Relaxed structures: TiRhZn

Films of TiRhZn with (11-20) faces were cut to different thicknesses. Each has the bulk's composition, and bare surfaces. The in-plane lattice was held at the bulk's, and all atoms relaxed.

TiRhZn (P-3m1), relaxed in r2SCAN+rVV10:
{"group": "P-3m1", "cell": {"a": 4.346, "c": 5.235}, "sites": [["Rh", "2d", "1/3", "2/3", 0.6996], ["Ti", "2d", "1/3", "2/3", 0.1898], ["Zn", "1a", 0, 0, 0], ["Zn", "1b", 0, 0, 0.5]]}

The (11-20) surface of TiRhZn (P-3m1), 4.3 Å film, relaxed in r2SCAN:
12
Lattice="5.2532 0 0 0 7.5524 0 0 0 15.1686" pbc="T T F"
Ti 3.94 1.093 6.448
Ti 1.313 6.46 6.448
Zn 0 3.776 6.497
Zn 2.627 3.776 6.497
Rh 1.313 1.477 6.749
Rh 3.94 6.076 6.749
Rh 3.94 2.3 8.42
Rh 1.313 5.253 8.42
Zn 0 0 8.672
Zn 2.627 0 8.672
Ti 1.313 2.683 8.72
Ti 3.94 4.869 8.72

The (11-20) surface of TiRhZn (P-3m1), 4.3 Å film, relaxed in PBEsol:
12
Lattice="5.2173 0 0 0 7.5132 0 0 0 15.1686" pbc="T T F"
Ti 3.913 1.08 6.435
Ti 1.304 6.433 6.435
Zn 0 3.757 6.512
Zn 2.609 3.757 6.512
Rh 1.304 1.468 6.758
Rh 3.913 6.045 6.758
Rh 3.913 2.289 8.411
Rh 1.304 5.225 8.411
Zn 0 0 8.657
Zn 2.609 0 8.657
Ti 1.304 2.677 8.733
Ti 3.913 4.837 8.733

The (11-20) surface of TiRhZn (P-3m1), 6.5 Å film, relaxed in r2SCAN:
18
Lattice="5.2532 0 0 0 7.5524 0 0 0 17.3373" pbc="T T F"
Zn 0 3.776 6.373
Ti 4.163 1.175 6.473
Zn 2.627 3.776 6.518
Ti 1.091 6.378 6.473
Rh 1.457 1.354 6.641
Rh 3.796 6.198 6.641
Zn 0 0 8.669
Zn 2.627 0 8.669
Rh 3.748 2.41 8.669
Ti 1.013 2.556 8.669
Ti 4.24 4.996 8.669
Rh 1.505 5.142 8.669
Rh 1.457 1.354 10.696
Rh 3.796 6.198 10.696
Zn 2.627 3.776 10.819
Ti 4.163 1.175 10.864
Ti 1.091 6.378 10.864
Zn 0 3.776 10.965

The (11-20) surface of TiRhZn (P-3m1), 6.5 Å film, relaxed in PBEsol:
18
Lattice="5.2173 0 0 0 7.5132 0 0 0 17.3373" pbc="T T F"
Zn 0 3.757 6.389
Ti 4.133 1.166 6.481
Zn 2.609 3.757 6.537
Ti 1.084 6.347 6.481
Rh 1.455 1.346 6.646
Rh 3.762 6.167 6.646
Zn 0 0 8.669
Zn 2.609 0 8.669
Rh 3.721 2.394 8.669
Ti 1.009 2.548 8.669
Ti 4.208 4.966 8.669
Rh 1.497 5.119 8.669
Rh 1.455 1.346 10.691
Rh 3.762 6.167 10.691
Zn 2.609 3.757 10.801
Ti 4.133 1.166 10.857
Zn 0 3.757 10.948
Ti 1.084 6.347 10.857

The (11-20) surface of TiRhZn (P-3m1), 8.7 Å film, relaxed in r2SCAN:
24
Lattice="5.2532 0 0 0 7.5524 0 0 0 19.506" pbc="T T F"
Zn 0 3.776 6.36
Ti 4.156 1.196 6.492
Zn 2.627 3.776 6.48
Ti 1.097 6.357 6.492
Rh 1.457 1.342 6.661
Rh 3.797 6.21 6.661
Zn 0 0 8.634
Zn 2.627 0 8.661
Ti 0.979 2.539 8.663
Rh 3.687 2.477 8.664
Ti 4.274 5.014 8.663
Rh 1.566 5.075 8.664
Ti 4.274 1.237 10.843
Rh 1.566 1.299 10.842
Zn 2.627 3.776 10.845
Ti 0.979 6.315 10.843
Rh 3.687 6.254 10.842
Zn 0 3.776 10.872
Rh 3.797 2.434 12.845
Rh 1.457 5.118 12.845
Zn 2.627 0 13.026
Ti 1.097 2.581 13.014
Ti 4.156 4.972 13.014
Zn 0 0 13.146

The (11-20) surface of TiRhZn (P-3m1), 8.7 Å film, relaxed in PBEsol:
24
Lattice="5.2173 0 0 0 7.5132 0 0 0 19.506" pbc="T T F"
Zn 0 3.757 6.387
Ti 4.128 1.188 6.5
Zn 2.609 3.757 6.504
Ti 1.089 6.326 6.5
Rh 1.456 1.334 6.673
Rh 3.762 6.179 6.673
Zn 0 0 8.631
Zn 2.609 0 8.666
Ti 0.968 2.53 8.672
Rh 3.654 2.466 8.671
Rh 1.563 5.048 8.671
Ti 4.249 4.984 8.672
Ti 4.249 1.227 10.834
Rh 1.563 1.291 10.835
Zn 2.609 3.757 10.84
Rh 3.654 6.222 10.835
Ti 0.968 6.286 10.834
Zn 0 3.757 10.875
Rh 3.762 2.422 12.833
Rh 1.456 5.091 12.833
Zn 2.609 0 13.001
Ti 1.089 2.569 13.006
Ti 4.128 4.944 13.006
Zn 0 0 13.119

The (11-20) surface of TiRhZn (P-3m1), 8.7 Å film, relaxed in r2SCAN+rVV10:
24
Lattice="5.2353 0 0 0 7.5274 0 0 0 19.506" pbc="T T F"
Zn 0 3.764 6.377
Ti 4.142 1.19 6.49
Zn 2.618 3.764 6.487
Ti 1.093 6.337 6.49
Rh 1.459 1.337 6.668
Rh 3.777 6.19 6.668
Zn 0 0 8.632
Zn 2.618 0 8.665
Ti 0.975 2.53 8.67
Rh 3.67 2.472 8.667
Ti 4.261 4.997 8.67
Rh 1.565 5.055 8.667
Ti 4.261 1.233 10.836
Rh 1.565 1.292 10.839
Zn 2.618 3.764 10.841
Rh 3.67 6.236 10.839
Ti 0.975 6.294 10.836
Zn 0 3.764 10.874
Rh 3.777 2.426 12.838
Rh 1.459 5.101 12.838
Zn 2.618 0 13.019
Ti 1.093 2.574 13.016
Ti 4.142 4.954 13.016
Zn 0 0 13.129
